Relaxed structures: Ga5PBi2Sb2

In Ga5PBi2Sb2, every Ga atom was replaced by Al or In. Each began in the structure of Ga5PBi2Sb2, and the atoms and the lattice relaxed within its symmetry.

Ga5PBi2Sb2 (R3m), relaxed in HSE12s (our DFT code):
{"group": "R3m", "cell": {"a": 4.305, "c": 52.799}, "sites": [["Bi", "3a", 0, 0, 0.6531], ["Bi", "3a", 0, 0, 0.8485], ["Ga", "3a", 0, 0, 0.0055], ["Ga", "3a", 0, 0, 0.2008], ["Ga", "3a", 0, 0, 0.396], ["Ga", "3a", 0, 0, 0.6014], ["Ga", "3a", 0, 0, 0.7968], ["P", "3a", 0, 0, 0.0504], ["Sb", "3a", 0, 0, 0.251], ["Sb", "3a", 0, 0, 0.4465]]}

Ga5PBi2Sb2 (R3m), relaxed in LDA (CP2K):
{"group": "R3m", "cell": {"a": 4.251, "c": 52.115}, "sites": [["Bi", "3a", 0, 0, 0.1515], ["Bi", "3a", 0, 0, 0.3469], ["Ga", "3a", 0, 0, 0.2033], ["Ga", "3a", 0, 0, 0.3985], ["Ga", "3a", 0, 0, 0.6042], ["Ga", "3a", 0, 0, 0.7992], ["Ga", "3a", 0, 0, 0.9943], ["P", "3a", 0, 0, 0.9495], ["Sb", "3a", 0, 0, 0.5536], ["Sb", "3a", 0, 0, 0.749]]}

Al5PBi2Sb2 (R3m), relaxed in PBEsol (our DFT code):
{"group": "R3m", "cell": {"a": 4.306, "c": 52.913}, "sites": [["Al", "3a", 0, 0, 0.2035], ["Al", "3a", 0, 0, 0.3983], ["Al", "3a", 0, 0, 0.6044], ["Al", "3a", 0, 0, 0.7992], ["Al", "3a", 0, 0, 0.994], ["Bi", "3a", 0, 0, 0.1518], ["Bi", "3a", 0, 0, 0.3467], ["P", "3a", 0, 0, 0.9491], ["Sb", "3a", 0, 0, 0.554], ["Sb", "3a", 0, 0, 0.7489]]}

Al5PBi2Sb2 (R3m), relaxed in HSE12s (our DFT code):
{"group": "R3m", "cell": {"a": 4.308, "c": 52.906}, "sites": [["Al", "3a", 0, 0, 0.0057], ["Al", "3a", 0, 0, 0.2007], ["Al", "3a", 0, 0, 0.3958], ["Al", "3a", 0, 0, 0.6016], ["Al", "3a", 0, 0, 0.7967], ["Bi", "3a", 0, 0, 0.6532], ["Bi", "3a", 0, 0, 0.8484], ["P", "3a", 0, 0, 0.0505], ["Sb", "3a", 0, 0, 0.2511], ["Sb", "3a", 0, 0, 0.4462]]}

Al5PBi2Sb2 (R3m), relaxed in LDA (CP2K):
{"group": "R3m", "cell": {"a": 4.266, "c": 52.329}, "sites": [["Al", "3a", 0, 0, 0.2032], ["Al", "3a", 0, 0, 0.3983], ["Al", "3a", 0, 0, 0.6042], ["Al", "3a", 0, 0, 0.7994], ["Al", "3a", 0, 0, 0.9944], ["Bi", "3a", 0, 0, 0.1516], ["Bi", "3a", 0, 0, 0.3468], ["P", "3a", 0, 0, 0.9494], ["Sb", "3a", 0, 0, 0.5538], ["Sb", "3a", 0, 0, 0.7489]]}

In5PBi2Sb2 (R3m), relaxed in PBEsol (our DFT code):
{"group": "R3m", "cell": {"a": 4.574, "c": 56.194}, "sites": [["Bi", "3a", 0, 0, 0.6529], ["Bi", "3a", 0, 0, 0.8482], ["In", "3a", 0, 0, 0.0057], ["In", "3a", 0, 0, 0.2008], ["In", "3a", 0, 0, 0.3958], ["In", "3a", 0, 0, 0.6015], ["In", "3a", 0, 0, 0.7967], ["P", "3a", 0, 0, 0.0511], ["Sb", "3a", 0, 0, 0.2509], ["Sb", "3a", 0, 0, 0.4464]]}

In5PBi2Sb2 (R3m), relaxed in HSE12s (our DFT code):
{"group": "R3m", "cell": {"a": 4.587, "c": 56.348}, "sites": [["Bi", "3a", 0, 0, 0.6528], ["Bi", "3a", 0, 0, 0.8483], ["In", "3a", 0, 0, 0.0055], ["In", "3a", 0, 0, 0.2007], ["In", "3a", 0, 0, 0.396], ["In", "3a", 0, 0, 0.6015], ["In", "3a", 0, 0, 0.7968], ["P", "3a", 0, 0, 0.0509], ["Sb", "3a", 0, 0, 0.2509], ["Sb", "3a", 0, 0, 0.4465]]}

In5PBi2Sb2 (R3m), relaxed in LDA (CP2K):
{"group": "R3m", "cell": {"a": 4.533, "c": 55.595}, "sites": [["Bi", "3a", 0, 0, 0.1517], ["Bi", "3a", 0, 0, 0.3471], ["In", "3a", 0, 0, 0.2032], ["In", "3a", 0, 0, 0.3985], ["In", "3a", 0, 0, 0.6041], ["In", "3a", 0, 0, 0.7993], ["In", "3a", 0, 0, 0.9946], ["P", "3a", 0, 0, 0.9489], ["Sb", "3a", 0, 0, 0.5535], ["Sb", "3a", 0, 0, 0.7491]]}

In5PBi2Sb2 (R3m), held on the lattice of Ga5PBi2Sb2, relaxed in r2SCAN (our DFT code):
{"group": "R3m", "cell": {"a": 4.307, "c": 52.801}, "sites": [["Bi", "3a", 0, 0, 0.653], ["Bi", "3a", 0, 0, 0.8477], ["In", "3a", 0, 0, 0.0063], ["In", "3a", 0, 0, 0.2008], ["In", "3a", 0, 0, 0.395], ["In", "3a", 0, 0, 0.6017], ["In", "3a", 0, 0, 0.7963], ["P", "3a", 0, 0, 0.0524], ["Sb", "3a", 0, 0, 0.251], ["Sb", "3a", 0, 0, 0.4458]]}

In5PBi2Sb2 (R3m), held on the lattice of Ga5PBi2Sb2, relaxed in PBEsol (our DFT code):
{"group": "R3m", "cell": {"a": 4.29, "c": 52.687}, "sites": [["Bi", "3a", 0, 0, 0.1526], ["Bi", "3a", 0, 0, 0.3469], ["In", "3a", 0, 0, 0.2039], ["In", "3a", 0, 0, 0.3981], ["In", "3a", 0, 0, 0.6054], ["In", "3a", 0, 0, 0.7991], ["In", "3a", 0, 0, 0.9933], ["P", "3a", 0, 0, 0.9471], ["Sb", "3a", 0, 0, 0.5546], ["Sb", "3a", 0, 0, 0.749]]}

In5PBi2Sb2 (R3m), held on the lattice of Ga5PBi2Sb2, relaxed in HSE12s (our DFT code):
{"group": "R3m", "cell": {"a": 4.305, "c": 52.8}, "sites": [["Bi", "3a", 0, 0, 0.1522], ["Bi", "3a", 0, 0, 0.3471], ["In", "3a", 0, 0, 0.2035], ["In", "3a", 0, 0, 0.3983], ["In", "3a", 0, 0, 0.6049], ["In", "3a", 0, 0, 0.7992], ["In", "3a", 0, 0, 0.9939], ["P", "3a", 0, 0, 0.9478], ["Sb", "3a", 0, 0, 0.5541], ["Sb", "3a", 0, 0, 0.749]]}

In5PBi2Sb2 (R3m), held on the lattice of Ga5PBi2Sb2, relaxed in LDA (CP2K):
{"group": "R3m", "cell": {"a": 4.251, "c": 52.114}, "sites": [["Bi", "3a", 0, 0, 0.1524], ["Bi", "3a", 0, 0, 0.3469], ["In", "3a", 0, 0, 0.2037], ["In", "3a", 0, 0, 0.3981], ["In", "3a", 0, 0, 0.6053], ["In", "3a", 0, 0, 0.7992], ["In", "3a", 0, 0, 0.9936], ["P", "3a", 0, 0, 0.9473], ["Sb", "3a", 0, 0, 0.5544], ["Sb", "3a", 0, 0, 0.749]]}
